Relaxed structures: Ge2SiC

In Ge2SiC, one Ge atom in 18 (next to 1 C) was replaced by Ga or Sb. All runs used one cell of 36 atoms, in which the atoms and the lattice relaxed.

Ga substituting for Ge (next to 1 C) in Ge2SiC (P3m1), 1 in 18, relaxed in PBE (GPAW):
{"group": "R3m", "cell": {"a": 10.724, "c": 18.37}, "sites": [["C", "3a", 0, 0, 0.3012], ["C", "3a", 0, 0, 0.6334], ["C", "3a", 0, 0, 0.961], ["C", "18c", 0.0012, 0.3345, 0.6336], ["Ga", "3a", 0, 0, 0.0716], ["Ge", "3a", 0, 0, 0.4116], ["Ge", "3a", 0, 0, 0.7441], ["Ge", "9b", 0.221, 0.1105, 0.9321], ["Ge", "9b", 0.2219, 0.4438, 0.9344], ["Ge", "9b", 0.222, 0.4441, 0.2674], ["Ge", "18c", 0.0028, 0.3354, 0.7441], ["Si", "9b", 0.2181, 0.109, 0.1359], ["Si", "9b", 0.2216, 0.4432, 0.4663], ["Si", "9b", 0.2218, 0.4436, 0.1343]]}

Ga substituting for Ge (next to 1 C) in Ge2SiC (P3m1), 1 in 18, relaxed in LDA (CP2K):
{"group": "R3m", "cell": {"a": 10.431, "c": 17.948}, "sites": [["C", "3a", 0, 0, 0.3016], ["C", "3a", 0, 0, 0.6337], ["C", "3a", 0, 0, 0.9613], ["C", "18c", 0, 0.3322, 0.9671], ["Ga", "3a", 0, 0, 0.0711], ["Ge", "3a", 0, 0, 0.4118], ["Ge", "3a", 0, 0, 0.7443], ["Ge", "9b", 0.2212, 0.1106, 0.9317], ["Ge", "9b", 0.222, 0.444, 0.2671], ["Ge", "9b", 0.222, 0.444, 0.9339], ["Ge", "18c", 0.0031, 0.3354, 0.7443], ["Si", "9b", 0.2166, 0.1083, 0.1358], ["Si", "9b", 0.2214, 0.4429, 0.4664], ["Si", "9b", 0.2217, 0.4435, 0.1344]]}

Sb substituting for Ge (next to 1 C) in Ge2SiC (P3m1), 1 in 18, relaxed in PBE (GPAW):
{"group": "R3m", "cell": {"a": 10.864, "c": 18.338}, "sites": [["C", "3a", 0, 0, 0.2993], ["C", "3a", 0, 0, 0.6327], ["C", "3a", 0, 0, 0.9622], ["C", "18c", 0.0002, 0.3341, 0.2996], ["Ge", "3a", 0, 0, 0.411], ["Ge", "3a", 0, 0, 0.7439], ["Ge", "9b", 0.221, 0.4419, 0.599], ["Ge", "9b", 0.2215, 0.443, 0.9353], ["Ge", "9b", 0.2219, 0.111, 0.5999], ["Ge", "18c", 0.0013, 0.3316, 0.4103], ["Sb", "3a", 0, 0, 0.0819], ["Si", "9b", 0.2133, 0.4267, 0.8031], ["Si", "9b", 0.2219, 0.111, 0.4665], ["Si", "9b", 0.2219, 0.111, 0.7993]]}

Sb substituting for Ge (next to 1 C) in Ge2SiC (P3m1), 1 in 18, relaxed in LDA (CP2K):
{"group": "R3m", "cell": {"a": 10.549, "c": 17.975}, "sites": [["C", "3a", 0, 0, 0.2995], ["C", "3a", 0, 0, 0.6328], ["C", "3a", 0, 0, 0.9618], ["C", "18c", 0.0007, 0.3334, 0.6332], ["Ge", "3a", 0, 0, 0.4108], ["Ge", "3a", 0, 0, 0.7436], ["Ge", "9b", 0.2213, 0.4425, 0.5984], ["Ge", "9b", 0.2214, 0.4427, 0.9349], ["Ge", "9b", 0.222, 0.111, 0.5996], ["Ge", "18c", 0.0012, 0.3314, 0.4101], ["Sb", "3a", 0, 0, 0.0828], ["Si", "9b", 0.2121, 0.4243, 0.8038], ["Si", "9b", 0.2219, 0.111, 0.4669], ["Si", "9b", 0.222, 0.111, 0.7995]]}
